Relaxed structures: Ga2Te5

Biaxial strain was applied to Ga2Te5 in the (001) plane. Positive strain is tensile. The atoms and the rest of the lattice relaxed, so that the only stress is the imposed one.

Ga2Te5 (I4/m), relaxed in WC (SIESTA):
{"group": "I4/m", "cell": {"a": 7.904, "c": 6.852}, "sites": [["Ga", "4d", 0, 0.5, 0.25], ["Te", "2a", 0, 0, 0], ["Te", "8h", 0.1684, 0.6979, 0.5]]}

Ga2Te5 (I4/m), -2.4% biaxial strain in the (001) plane, relaxed in r2SCAN (VASP):
{"group": "I4/m", "cell": {"a": 7.947, "c": 6.967}, "sites": [["Ga", "4d", 0, 0.5, 0.25], ["Te", "2a", 0, 0, 0], ["Te", "8h", 0.1681, 0.6867, 0.5]]}

Ga2Te5 (I4/m), -2.4% biaxial strain in the (001) plane, relaxed in PBEsol (GPAW):
{"group": "I4/m", "cell": {"a": 7.659, "c": 6.852}, "sites": [["Ga", "4d", 0, 0.5, 0.25], ["Te", "2a", 0, 0, 0], ["Te", "8h", 0.1677, 0.7039, 0.5]]}

Ga2Te5 (I4/m), -2.4% biaxial strain in the (001) plane, relaxed in WC (SIESTA):
{"group": "I4/m", "cell": {"a": 7.718, "c": 6.911}, "sites": [["Ga", "4d", 0, 0.5, 0.25], ["Te", "2a", 0, 0, 0], ["Te", "8h", 0.1656, 0.7057, 0.5]]}

Ga2Te5 (I4/m), -1.2% biaxial strain in the (001) plane, relaxed in r2SCAN (VASP):
{"group": "I4/m", "cell": {"a": 8.045, "c": 6.945}, "sites": [["Ga", "4d", 0, 0.5, 0.25], ["Te", "2a", 0, 0, 0], ["Te", "8h", 0.1697, 0.6822, 0.5]]}

Ga2Te5 (I4/m), -1.2% biaxial strain in the (001) plane, relaxed in PBEsol (GPAW):
{"group": "I4/m", "cell": {"a": 7.754, "c": 6.828}, "sites": [["Ga", "4d", 0, 0.5, 0.25], ["Te", "2a", 0, 0, 0], ["Te", "8h", 0.1691, 0.6997, 0.5]]}

Ga2Te5 (I4/m), -1.2% biaxial strain in the (001) plane, relaxed in WC (SIESTA):
{"group": "I4/m", "cell": {"a": 7.813, "c": 6.874}, "sites": [["Ga", "4d", 0, 0.5, 0.25], ["Te", "2a", 0, 0, 0], ["Te", "8h", 0.167, 0.7021, 0.5]]}

Ga2Te5 (I4/m), +1.2% biaxial strain in the (001) plane, relaxed in r2SCAN (VASP):
{"group": "I4/m", "cell": {"a": 8.24, "c": 6.896}, "sites": [["Ga", "4d", 0, 0.5, 0.25], ["Te", "2a", 0, 0, 0], ["Te", "8h", 0.1728, 0.3268, 0]]}

Ga2Te5 (I4/m), +1.2% biaxial strain in the (001) plane, relaxed in PBEsol (GPAW):
{"group": "I4/m", "cell": {"a": 7.942, "c": 6.781}, "sites": [["Ga", "4d", 0, 0.5, 0.25], ["Te", "2a", 0, 0, 0], ["Te", "8h", 0.1724, 0.6906, 0.5]]}

Ga2Te5 (I4/m), +1.2% biaxial strain in the (001) plane, relaxed in WC (SIESTA):
{"group": "I4/m", "cell": {"a": 8.003, "c": 6.818}, "sites": [["Ga", "4d", 0, 0.5, 0.25], ["Te", "2a", 0, 0, 0], ["Te", "8h", 0.1702, 0.6935, 0.5]]}

Ga2Te5 (I4/m), +2.4% biaxial strain in the (001) plane, relaxed in r2SCAN (VASP):
{"group": "I4/m", "cell": {"a": 8.338, "c": 6.869}, "sites": [["Ga", "4d", 0, 0.5, 0.25], ["Te", "2a", 0, 0, 0], ["Te", "8h", 0.1679, 0.3251, 0]]}

Ga2Te5 (I4/m), +2.4% biaxial strain in the (001) plane, relaxed in PBEsol (GPAW):
{"group": "I4/m", "cell": {"a": 8.036, "c": 6.757}, "sites": [["Ga", "4d", 0, 0.5, 0.25], ["Te", "2a", 0, 0, 0], ["Te", "8h", 0.1741, 0.6858, 0.5]]}

Ga2Te5 (I4/m), +2.4% biaxial strain in the (001) plane, relaxed in WC (SIESTA):
{"group": "I4/m", "cell": {"a": 8.098, "c": 6.796}, "sites": [["Ga", "4d", 0, 0.5, 0.25], ["Te", "2a", 0, 0, 0], ["Te", "8h", 0.1722, 0.6886, 0.5]]}

Ga2Te5 (I4/m), +2.4% biaxial strain in the (001) plane, other dimensions held, relaxed in r2SCAN (VASP):
{"group": "I4/m", "cell": {"a": 8.338, "c": 6.917}, "sites": [["Ga", "4d", 0, 0.5, 0.25], ["Te", "2a", 0, 0, 0], ["Te", "8h", 0.1673, 0.3254, 0]]}

Ga2Te5 (I4/m), +2.4% biaxial strain in the (001) plane, other dimensions held, relaxed in PBEsol (GPAW):
{"group": "I4/m", "cell": {"a": 8.036, "c": 6.804}, "sites": [["Ga", "4d", 0, 0.5, 0.25], ["Te", "2a", 0, 0, 0], ["Te", "8h", 0.1737, 0.6851, 0.5]]}

Ga2Te5 (I4/m), +2.4% biaxial strain in the (001) plane, other dimensions held, relaxed in WC (SIESTA):
{"group": "I4/m", "cell": {"a": 8.098, "c": 6.852}, "sites": [["Ga", "4d", 0, 0.5, 0.25], ["Te", "2a", 0, 0, 0], ["Te", "8h", 0.1716, 0.6879, 0.5]]}
